Ta2MoSe2Te4 (P3m1)

This crystal was modelled from Nb2MoSe2Te4 (P3m1) by replacing Nb by Ta.

Method
Structure relaxed by r2SCAN+rVV10 in the program VASP. Also run on that structure: LDA (GPAW). Relaxed separately: rev-vdW-DF2 (VASP).

Computing times, on virtual CPUs of a shared Intel Xeon server
Method | k-points | One run
r2SCAN+rVV10 (VASP) | 10×10×2 | not given
rev-vdW-DF2 (VASP) | 10×10×2 | not given
LDA (GPAW) | 10×10×2 | 2.5 min on 2 CPUs
r2SCAN (VASP) | 10×10×2 | not given
r2SCAN-L (VASP) | 10×10×2 | not given
PBEsol+DMFT (w2dynamics) | 12×12×2 | not given
One run is the wall time to compute the 9-atom cell from scratch, at fixed geometry with those k-points, plus any analysis of its bands, orbitals and charges, which differs between methods. DMFT's k-points and times are for primitive cells, which can have fewer atoms, and one run covers its bands and all the iterations of its loop.

The density of states is a broadened average over interpolated bands, and can be 20% or more from the value at the Fermi level itself.

Structure
Trigonal, P3m1 (No. 156), with a = 3.557 Å, c = 21.259 Å
Se 1b (1/3, 2/3, 0.5734), 1b (1/3, 2/3, 0.7224)
Ta 1a (0, 0, 0.9955), 1b (1/3, 2/3, 0.3311)
Mo 1a (0, 0, 0.6479)
Te 1a (0, 0, 0.2434), 1a (0, 0, 0.4189), 1b (1/3, 2/3, 0.0830), 1b (1/3, 2/3, 0.9075)

Properties
Method | Formation energy (eV/atom) | Volume per atom (Å³) | Density of states at E_F (states/eV per atom)
r2SCAN+rVV10 | −0.428 | 25.89 | 0.67
rev-vdW-DF2 | −0.359 | 25.40 | 0.83
LDA | n/a | n/a | 0.75

It has no band gap in r2SCAN+rVV10, and the states at the Fermi level are mainly Ta d and Te p. The hybrid HSEsol in the program VASP has no result, as it failed a test of convergence. The hybrid HSE06 in the program VASP has no result, as it failed a test of convergence. Dynamical mean-field theory (PBEsol+DMFT in w2dynamics; U = 3.2 eV and J = 0.53 eV on Mo d; a static U of 3 eV on Se p and 2 eV on Te p) describes the paramagnet at 600 K. Such results depend on U and J, and some true Mott insulators stay metals. The paramagnet is a Fermi liquid. It has a mass enhancement of 1.0 and no large unscreened d moment.